Relaxed structures from a DFT study of Ag on Ga's site in GaAs (F-43m)

They can include metastable forms, forms that only their symmetry keeps from distorting, and reference structures, such as a clean host or a free molecule. Many lattices were held, and may come from another functional.

A supercell with the defect (1 Ag, 32 As and 31 Ga atoms, charge -2), relaxed in r2SCAN:
64
Lattice="0 11.3437 0 -11.3437 0 0 0 0 11.3437" pbc="T T T"
Ga -5.672 0.001 0
Ag 0 0 0
Ga -5.672 5.672 0
Ga 0 5.673 0
Ga -8.514 2.831 0.051
Ga -2.83 8.514 0.051
As -9.899 1.446 1.445
As -4.237 1.415 1.414
As -1.414 4.237 1.414
As -7.075 4.27 1.419
As -9.93 7.108 1.414
As -4.269 7.075 1.419
As -7.107 9.93 1.414
As -1.446 9.899 1.445
Ga -8.514 0.052 2.83
Ga -11.292 2.831 2.83
Ga -5.666 2.829 2.828
Ga -8.516 5.679 2.828
Ga -2.828 5.667 2.828
Ga -5.678 8.517 2.828
Ga -0.051 8.515 2.83
Ga -2.83 11.294 2.83
As -1.414 1.415 4.236
As -9.93 9.93 4.237
As -7.075 1.42 4.269
As -9.925 4.27 4.269
As -4.251 4.252 4.251
As -7.093 7.094 4.251
As -1.419 7.076 4.269
As -4.269 9.926 4.269
Ga -5.672 0.001 5.672
Ga 0 0.001 5.672
Ga -8.516 2.829 5.678
Ga -2.828 2.829 5.666
Ga -5.672 5.673 5.672
Ga 0 5.673 5.672
Ga -8.516 8.517 5.666
Ga -2.828 8.517 5.678
As -9.93 1.415 7.107
As -4.269 1.42 7.075
As -7.093 4.251 7.093
As -1.419 4.27 7.075
As -9.925 7.075 7.075
As -4.251 7.094 7.093
As -7.075 9.925 7.075
As -1.414 9.93 7.107
Ga -2.83 0.052 8.514
Ga -5.678 2.829 8.516
Ga -0.051 2.831 8.514
Ga -8.516 5.667 8.516
Ga -2.828 5.678 8.516
Ga -11.293 8.514 8.514
Ga -5.666 8.516 8.516
Ga -8.514 11.293 8.514
As -7.107 1.415 9.93
As -1.445 1.446 9.898
As -9.93 4.237 9.93
As -4.269 4.27 9.925
As -7.075 7.075 9.925
As -1.414 7.108 9.929
As -9.898 9.899 9.898
As -4.237 9.93 9.929
Ga -2.83 2.831 11.293
Ga -8.514 8.514 11.293

A supercell with the defect (1 Ag, 108 As and 107 Ga atoms, charge -2), relaxed in r2SCAN:
216
Lattice="0 17.0155 0 -17.0155 0 0 0 0 17.0155" pbc="T T T"
Ga -11.364 -0.001 0
Ga -5.651 0.001 -0.001
Ga -8.508 2.833 0
Ga -11.333 5.683 0.008
Ga 0 5.652 0
Ga -14.182 8.507 0
Ga -8.507 8.508 0.001
Ga -2.833 8.509 -0.001
Ga -5.682 11.333 0.006
Ga 0.001 11.365 -0.001
Ga -8.507 14.183 -0.001
Ag -0.002 17.013 0.002
Ga -14.186 2.829 0.056
Ga -2.83 14.186 0.051
As -9.931 1.417 1.418
As -4.231 1.416 1.413
As -1.414 4.23 1.414
As -12.739 4.276 1.42
As -7.088 4.253 1.419
As -15.599 7.085 1.418
As -9.917 7.098 1.422
As -4.252 7.088 1.418
As -12.763 9.928 1.419
As -7.097 9.918 1.421
As -1.416 9.931 1.416
As -4.276 12.74 1.417
As -15.6 12.785 1.413
As -9.928 12.763 1.418
As -12.785 15.601 1.414
As -7.085 15.599 1.416
As -1.448 15.568 1.448
As -15.57 1.445 1.45
Ga -8.507 0.001 2.833
Ga -14.182 0.056 2.833
Ga -16.959 2.834 2.833
Ga -11.345 2.841 2.841
Ga -5.656 2.822 2.821
Ga -14.175 5.671 2.841
Ga -8.504 5.67 2.836
Ga -2.821 5.656 2.821
Ga -11.345 8.511 2.836
Ga -5.669 8.506 2.835
Ga 0.001 8.509 2.833
Ga -8.51 11.347 2.835
Ga -2.838 11.347 2.838
Ga -14.193 11.36 2.821
Ga -11.359 14.195 2.821
Ga -5.668 14.177 2.838
Ga -0.051 14.186 2.83
Ga -2.83 16.965 2.83
As -1.413 1.416 4.231
As -4.249 4.249 4.249
As -12.766 12.767 4.249
As -15.6 15.603 4.231
As -12.737 1.419 4.28
As -7.087 1.419 4.253
As -15.596 4.279 4.28
As -9.921 4.257 4.257
As -12.758 7.095 4.257
As -7.087 7.089 4.255
As -1.418 7.088 4.252
As -15.597 9.929 4.253
As -9.927 9.928 4.255
As -4.255 9.923 4.255
As -1.417 12.74 4.276
As -7.093 12.76 4.255
As -9.928 15.597 4.252
As -4.276 15.599 4.276
Ga -11.331 0.005 5.684
Ga 0.001 0.001 5.651
Ga -14.175 2.841 5.672
Ga -8.504 2.836 5.67
Ga -2.821 2.822 5.656
Ga -17.01 5.685 5.684
Ga -11.343 5.672 5.673
Ga -5.666 5.667 5.666
Ga -14.18 8.511 5.67
Ga -8.507 8.508 5.67
Ga -2.835 8.506 5.669
Ga -11.349 11.35 5.666
Ga -5.671 11.345 5.671
Ga -0.006 11.333 5.682
Ga -14.193 14.195 5.656
Ga -8.51 14.181 5.669
Ga -2.838 14.177 5.668
Ga -5.682 17.01 5.682
As -15.599 1.417 7.087
As -9.917 1.422 7.099
As -4.253 1.419 7.087
As -12.759 4.257 7.096
As -7.088 4.255 7.088
As -1.419 4.253 7.088
As -15.594 7.098 7.099
As -9.925 7.091 7.091
As -4.255 7.089 7.087
As -12.76 9.927 7.088
As -7.09 9.926 7.09
As -1.421 9.918 7.097
As -15.597 12.763 7.087
As -9.927 12.761 7.087
As -4.255 12.76 7.093
As -12.763 15.597 7.088
As -7.097 15.594 7.097
As -1.416 15.599 7.085
Ga -14.182 0 8.508
Ga -8.507 -0.001 8.507
Ga -2.833 0.001 8.507
Ga -11.347 2.834 8.513
Ga -5.67 2.836 8.504
Ga 0 2.833 8.508
Ga -14.181 5.669 8.513
Ga -8.508 5.67 8.508
Ga -2.836 5.67 8.504
Ga -11.346 8.507 8.508
Ga -5.67 8.508 8.507
Ga -0.001 8.508 8.507
Ga -14.18 11.346 8.504
Ga -8.507 11.345 8.507
Ga -2.835 11.347 8.51
Ga -11.345 14.18 8.504
Ga -5.669 14.181 8.51
Ga 0.001 14.183 8.507
As -12.764 1.417 9.93
As -7.099 1.422 9.917
As -1.418 1.417 9.931
As -15.598 4.251 9.93
As -9.929 4.254 9.929
As -4.257 4.257 9.921
As -12.761 7.087 9.928
As -7.091 7.091 9.925
As -1.422 7.098 9.917
As -15.594 9.916 9.917
As -9.925 9.925 9.925
As -4.255 9.928 9.927
As -12.758 12.758 9.921
As -7.087 12.761 9.927
As -1.418 12.763 9.928
As -15.599 15.598 9.931
As -9.917 15.594 9.917
As -4.252 15.597 9.928
Ga -5.684 0.005 11.331
Ga -8.513 2.835 11.347
Ga -2.841 2.841 11.345
Ga -5.673 5.672 11.343
Ga -0.008 5.683 11.333
Ga -14.181 8.503 11.347
Ga -8.508 8.507 11.346
Ga -2.836 8.511 11.345
Ga -17.01 11.331 11.331
Ga -11.343 11.343 11.343
Ga -5.666 11.35 11.349
Ga -14.175 14.175 11.345
Ga -8.504 14.18 11.345
Ga -11.333 17.008 11.333
Ga 0 -0.001 11.364
Ga -14.196 2.82 11.362
Ga -11.351 5.665 11.351
Ga -2.821 14.195 11.359
As -4.28 1.419 12.737
As -1.42 4.276 12.739
As -15.596 12.735 12.737
As -12.739 15.596 12.739
As -15.604 1.412 12.787
As -9.93 1.417 12.764
As -12.768 4.247 12.768
As -7.096 4.257 12.759
As -15.598 7.085 12.764
As -9.929 7.087 12.761
As -4.257 7.095 12.758
As -12.759 9.919 12.759
As -7.088 9.927 12.76
As -1.419 9.928 12.763
As -9.921 12.758 12.758
As -4.249 12.767 12.766
As -7.088 15.597 12.763
As -1.414 15.601 12.785
Ga -8.508 0 14.182
Ga -2.833 0.056 14.182
Ga -11.362 2.82 14.196
Ga -5.672 2.841 14.175
Ga -0.056 2.829 14.186
Ga -14.196 5.654 14.196
Ga -8.513 5.669 14.181
Ga -2.841 5.671 14.175
Ga -11.347 8.503 14.181
Ga -5.67 8.511 14.18
Ga 0 8.507 14.182
Ga -14.175 11.343 14.175
Ga -8.504 11.346 14.18
Ga -2.821 11.36 14.193
Ga -16.959 14.183 14.182
Ga -11.345 14.175 14.175
Ga -5.656 14.195 14.193
Ga -14.186 16.959 14.186
As -12.787 1.412 15.604
As -7.087 1.417 15.599
As -1.45 1.445 15.57
As -15.604 4.228 15.604
As -9.93 4.251 15.598
As -4.28 4.279 15.596
As -12.764 7.085 15.598
As -7.099 7.098 15.594
As -1.418 7.085 15.599
As -15.599 9.929 15.599
As -9.917 9.916 15.594
As -4.253 9.929 15.597
As -12.737 12.735 15.596
As -7.087 12.763 15.597
As -1.413 12.785 15.6
As -15.57 15.565 15.57
As -9.931 15.598 15.599
As -4.231 15.603 15.6
Ga -2.833 2.834 16.959
Ga -5.684 5.685 17.01
Ga -11.331 11.331 17.01
Ga -14.182 14.183 16.959

A supercell with the defect (1 Ag, 32 As and 31 Ga atoms, charge -2), relaxed in HSE06 with r2SCAN's correction to the forces for the k-mesh:
64
Lattice="0 11.3332 0 -11.3332 0 0 0 0 11.3332" pbc="T T T"
Ga -5.667 -0.001 0.001
Ga -8.505 2.828 0.05
Ga -5.667 5.666 0
Ga -0.001 5.666 0.001
Ga -2.829 8.504 0.051
As -9.885 1.449 1.448
As -4.233 1.413 1.413
As -1.413 4.234 1.413
As -7.068 4.266 1.418
As -9.92 7.1 1.413
As -4.266 7.068 1.418
As -7.099 9.92 1.413
As -1.448 9.886 1.448
Ga -8.505 0.049 2.829
Ga -11.284 2.828 2.829
Ga -5.661 2.825 2.826
Ga -8.508 5.672 2.826
Ga -2.826 5.66 2.826
Ga -5.673 8.507 2.826
Ga -0.051 8.504 2.829
Ga -2.829 11.282 2.829
As -1.413 1.413 4.233
As -4.247 4.247 4.247
As -7.086 7.086 4.247
As -9.92 9.92 4.233
As -7.068 1.418 4.264
As -9.915 4.265 4.265
As -1.418 7.068 4.265
As -4.265 9.915 4.265
Ga -5.667 0 5.667
Ga -0.001 -0.001 5.667
Ga -8.508 2.825 5.672
Ga -2.826 2.825 5.661
Ga -5.667 5.666 5.667
Ga 0 5.666 5.667
Ga -8.508 8.508 5.661
Ga -2.826 8.507 5.673
As -9.92 1.414 7.099
As -4.264 1.418 7.068
As -7.086 4.247 7.086
As -1.418 4.266 7.068
As -9.915 7.069 7.068
As -4.247 7.086 7.086
As -7.067 9.916 7.067
As -1.413 9.92 7.099
Ga -2.828 0.049 8.505
Ga -5.672 2.825 8.508
Ga -0.05 2.828 8.505
Ga -8.508 5.661 8.508
Ga -2.826 5.672 8.508
Ga -11.284 8.505 8.505
Ga -5.661 8.508 8.508
Ga -8.504 11.283 8.505
As -7.099 1.414 9.92
As -1.448 1.449 9.885
As -9.92 4.234 9.92
As -4.264 4.265 9.915
As -7.068 7.069 9.915
As -1.413 7.1 9.92
As -9.884 9.885 9.884
As -4.233 9.92 9.92
Ag -11.331 0.001 11.331
Ga -2.829 2.828 11.284
Ga -8.505 8.505 11.284

A supercell with the defect (1 Ag, 32 As and 31 Ga atoms, charge -2), relaxed in PBEsol with r2SCAN's correction to the forces for the k-mesh:
64
Lattice="0 11.3667 0 -11.3667 0 0 0 0 11.3667" pbc="T T T"
Ga -5.683 0 0
Ga -5.684 5.683 0.001
Ga 0 5.683 0
Ga -8.533 2.833 0.054
Ga -2.833 8.533 0.052
As -9.932 1.434 1.436
As -4.243 1.418 1.417
As -1.416 4.244 1.416
As -7.09 4.277 1.422
As -9.949 7.124 1.417
As -4.275 7.092 1.421
As -1.431 9.936 1.431
As -7.123 9.95 1.416
Ga -8.532 0.052 2.836
Ga -11.315 2.835 2.836
Ga -5.677 2.833 2.834
Ga -8.534 5.689 2.834
Ga -2.833 5.677 2.833
Ga -5.689 8.533 2.833
Ga -0.052 8.533 2.833
Ga -2.833 11.315 2.833
As -1.416 1.418 4.243
As -9.949 9.95 4.243
As -7.09 1.423 4.277
As -9.944 4.277 4.277
As -4.258 4.26 4.258
As -7.106 7.108 4.258
As -1.421 7.092 4.275
As -4.275 9.946 4.274
Ga 0 0 5.683
Ga -8.535 2.832 5.692
Ga -2.834 2.833 5.677
Ga -5.684 5.683 5.684
Ga -0.001 5.683 5.683
Ga -8.534 8.533 5.677
Ga -2.833 8.534 5.689
Ga -5.683 11.365 5.683
As -9.951 1.416 7.125
As -4.277 1.423 7.09
As -7.108 4.259 7.108
As -1.422 4.277 7.09
As -9.944 7.089 7.09
As -4.258 7.108 7.107
As -7.09 9.945 7.09
As -1.416 9.95 7.123
Ga -2.836 0.052 8.532
Ga -5.692 2.832 8.535
Ga -0.054 2.833 8.533
Ga -8.535 5.675 8.535
Ga -2.834 5.689 8.534
Ga -11.315 8.531 8.531
Ga -5.677 8.533 8.534
Ga -8.533 11.313 8.533
As -1.437 1.434 9.932
As -4.277 4.277 9.944
As -7.09 7.089 9.944
As -1.417 7.124 9.949
As -9.932 9.93 9.932
As -4.243 9.95 9.949
As -7.125 1.416 9.951
As -9.951 4.242 9.951
Ga -2.836 2.835 11.315
Ga -8.531 8.531 11.315
Ag -11.363 0.002 11.363
